Relaxed structures: TaTi2C3

Shear strain was applied to TaTi2C3 between [001] and [100]. The strain is the decrease of the right angle between them, in hundredths of a radian. Indices refer to the conventional cell of the ordered crystal (Immm). On the cubic axes of the simpler crystal in which Ti and Ta aren't told apart, [001] is of the type <110> and [100] is of the type <110>. Only the atoms relaxed in the strained cells.

TaTi2C3 (Immm), +2.25% shear strain between [001] and [100], relaxed in PBE (GPAW):
{"group": "C2/m", "cell": {"a": 9.741, "b": 4.392, "c": 3.103, "beta": 107.28}, "sites": [["C", "2c", 0, 0, 0.5], ["C", "4i", 0.1686, 0.5, 0.1665], ["Ta", "2d", 0, 0.5, 0.5], ["Ti", "4i", 0.1676, 0, 0.1677]]}

TaTi2C3 (Immm), +4.5% shear strain between [001] and [100], relaxed in PBE (GPAW):
{"group": "C2/m", "cell": {"a": 9.676, "b": 4.392, "c": 3.104, "beta": 106.11}, "sites": [["C", "2c", 0, 0, 0.5], ["C", "4i", 0.1685, 0.5, 0.1644], ["Ta", "2d", 0, 0.5, 0.5], ["Ti", "4i", 0.1676, 0, 0.1676]]}

TaTi2C3 (Immm), +6.75% shear strain between [001] and [100], relaxed in PBE (GPAW):
{"group": "C2/m", "cell": {"a": 9.612, "b": 4.392, "c": 3.105, "beta": 104.93}, "sites": [["C", "2c", 0, 0, 0.5], ["C", "4i", 0.1685, 0.5, 0.1622], ["Ta", "2d", 0, 0.5, 0.5], ["Ti", "4i", 0.1675, 0, 0.1674]]}
